Relaxed structures: SrBaF4

One point defect at a time was put into SrBaF4: F vacancy; Sr-on-Ba antisite; Ba-on-Sr antisite. The perfect cell has 24 atoms. Its lattice was held, and the atoms relaxed.

A neutral F vacancy in SrBaF4 (P4/mmm), 24-atom cell, spin-polarized, relaxed in PBEsol (GPAW):
23
Lattice="0 8.4107 0 -8.4107 0 0 4.2053 4.2053 6.0069" pbc="T T T"
Ba -4.204 8.411 0.009
Ba -0.001 8.411 0.009
F -4.213 2.111 1.58
F 0.007 2.111 1.58
F -6.308 4.205 1.594
F -2.103 4.205 1.615
F -4.213 6.299 1.58
F 0.007 6.299 1.58
F -2.103 8.411 1.596
F -6.308 8.411 1.66
Sr -2.103 2.103 3
Sr -6.308 2.151 2.981
Sr -6.308 6.26 2.981
Sr -2.103 6.308 3
F -2.103 4.205 4.44
F 2.103 4.205 4.418
F -4.206 6.314 4.404
F 0.001 6.314 4.404
F -2.103 8.411 4.42
F -4.206 10.508 4.404
F 0.001 10.508 4.404
Ba -4.203 8.411 6.003
Ba -0.002 8.411 6.003

A neutral Sr-on-Ba antisite in SrBaF4 (P4/mmm), 24-atom cell, relaxed in PBEsol (GPAW):
{"group": "I4/mmm", "cell": {"a": 8.411, "c": 12.014}, "sites": [["Ba", "2b", 0, 0, 0.5], ["Ba", "4c", 0, 0.5, 0], ["F", "16n", 0, 0.2424, 0.1274], ["F", "16n", 0, 0.2507, 0.3666], ["Sr", "2a", 0, 0, 0], ["Sr", "8f", 0.25, 0.25, 0.25]]}

A neutral Ba-on-Sr antisite in SrBaF4 (P4/mmm), 24-atom cell, relaxed in PBEsol (GPAW):
{"group": "I4/mmm", "cell": {"a": 8.411, "c": 12.014}, "sites": [["Ba", "2b", 0, 0, 0.5], ["Ba", "8f", 0.25, 0.25, 0.25], ["F", "16n", 0, 0.2485, 0.1175], ["F", "16n", 0, 0.2594, 0.3789], ["Sr", "2a", 0, 0, 0], ["Sr", "4c", 0, 0.5, 0]]}
